Relaxed structures: Mo2S2SeTe

One point defect at a time was put into Mo2S2SeTe: S vacancy (site 2 of 2); Te-on-S antisite (site 2 of 2); Se-on-Mo antisite (next to 3 S and 3 Te). The perfect cell has 24 atoms. Its lattice was held, and the atoms relaxed.

A neutral S vacancy (site 2 of 2) in Mo2S2SeTe (P3m1), 24-atom cell, relaxed in r2SCAN+D3(BJ) (VASP):
{"group": "P3m1", "cell": {"a": 6.578, "c": 12.875}, "sites": [["Mo", "1a", 0, 0, 0.2656], ["Mo", "1b", "1/3", "2/3", 0.7502], ["Mo", "3d", 0, 0.5, 0.2651], ["Mo", "3d", 0.3312, 0.1656, 0.7505], ["S", "1b", "1/3", "2/3", 0.3803], ["S", "3d", 0.0022, 0.5011, 0.8661], ["S", "3d", 0.3336, 0.1668, 0.3805], ["Se", "1a", 0, 0, 0.6237], ["Se", "3d", 0.5025, 0.005, 0.6204], ["Te", "1b", "1/3", "2/3", 0.116], ["Te", "3d", 0.3326, 0.1663, 0.1161]]}

A neutral S vacancy (site 2 of 2) in Mo2S2SeTe (P3m1), 24-atom cell, relaxed in rev-vdW-DF2 (VASP):
{"group": "P3m1", "cell": {"a": 6.581, "c": 12.862}, "sites": [["Mo", "1a", 0, 0, 0.2659], ["Mo", "1b", "1/3", "2/3", 0.7506], ["Mo", "3d", 0.3309, 0.1654, 0.7507], ["Mo", "3d", 0.5, 0, 0.2654], ["S", "1b", "1/3", "2/3", 0.3816], ["S", "3d", 0.002, 0.501, 0.8674], ["S", "3d", 0.3335, 0.1668, 0.3818], ["Se", "1a", 0, 0, 0.6219], ["Se", "3d", 0.5025, 0.005, 0.6192], ["Te", "1b", "1/3", "2/3", 0.1146], ["Te", "3d", 0.3327, 0.1663, 0.1146]]}

A neutral Te-on-S antisite (site 2 of 2) in Mo2S2SeTe (P3m1), 24-atom cell, relaxed in r2SCAN+D3(BJ) (VASP):
{"group": "P3m1", "cell": {"a": 6.578, "c": 12.875}, "sites": [["Mo", "1a", 0, 0, 0.2686], ["Mo", "1b", "1/3", "2/3", 0.7442], ["Mo", "3d", 0.0009, 0.5005, 0.2699], ["Mo", "3d", 0.3412, 0.1706, 0.7434], ["S", "1b", "1/3", "2/3", 0.3848], ["S", "3d", 0.3325, 0.1663, 0.3844], ["S", "3d", 0.5002, 0.0003, 0.8606], ["Se", "1a", 0, 0, 0.6181], ["Se", "3d", 0.002, 0.501, 0.6128], ["Te", "1a", 0, 0, 0.8874], ["Te", "1b", "1/3", "2/3", 0.1198], ["Te", "3d", 0.336, 0.168, 0.1213]]}

A neutral Te-on-S antisite (site 2 of 2) in Mo2S2SeTe (P3m1), 24-atom cell, relaxed in rev-vdW-DF2 (VASP):
{"group": "P3m1", "cell": {"a": 6.581, "c": 12.862}, "sites": [["Mo", "1a", 0, 0, 0.2685], ["Mo", "1b", "1/3", "2/3", 0.7448], ["Mo", "3d", 0.0011, 0.5005, 0.2699], ["Mo", "3d", 0.3412, 0.1706, 0.7437], ["S", "1b", "1/3", "2/3", 0.3859], ["S", "3d", 0.3325, 0.1662, 0.3855], ["S", "3d", 0.5002, 0.0004, 0.8622], ["Se", "1a", 0, 0, 0.6167], ["Se", "3d", 0.0021, 0.501, 0.6115], ["Te", "1a", 0, 0, 0.889], ["Te", "1b", "1/3", "2/3", 0.1179], ["Te", "3d", 0.3362, 0.1681, 0.1196]]}

A neutral Se-on-Mo antisite (next to 3 S and 3 Te) in Mo2S2SeTe (P3m1), 24-atom cell, relaxed in r2SCAN+D3(BJ) (VASP):
{"group": "P3m1", "cell": {"a": 6.578, "c": 12.875}, "sites": [["Mo", "1b", "1/3", "2/3", 0.7486], ["Mo", "3d", 0.3337, 0.1668, 0.748], ["Mo", "3d", 0.5, 0.0001, 0.262], ["S", "1a", 0, 0, 0.8642], ["S", "1b", "1/3", "2/3", 0.374], ["S", "3d", 0.3633, 0.1817, 0.3878], ["S", "3d", 0.5, 0, 0.8647], ["Se", "1a", 0, 0, 0.3175], ["Se", "1a", 0, 0, 0.618], ["Se", "3d", 0.001, 0.5005, 0.6184], ["Te", "1b", "1/3", "2/3", 0.1147], ["Te", "3d", 0.3383, 0.1691, 0.1067]]}

A neutral Se-on-Mo antisite (next to 3 S and 3 Te) in Mo2S2SeTe (P3m1), 24-atom cell, relaxed in rev-vdW-DF2 (VASP):
{"group": "P3m1", "cell": {"a": 6.581, "c": 12.862}, "sites": [["Mo", "1b", "1/3", "2/3", 0.7492], ["Mo", "3d", 0.3337, 0.1669, 0.7485], ["Mo", "3d", 0.5004, 0.0008, 0.2625], ["S", "1a", 0, 0, 0.8657], ["S", "1b", "1/3", "2/3", 0.3754], ["S", "3d", 0.3663, 0.1832, 0.3895], ["S", "3d", 0.5001, 0.0002, 0.8665], ["Se", "1a", 0, 0, 0.3124], ["Se", "1a", 0, 0, 0.6167], ["Se", "3d", 0.0012, 0.5006, 0.6171], ["Te", "1b", "1/3", "2/3", 0.1129], ["Te", "3d", 0.3376, 0.1688, 0.1051]]}
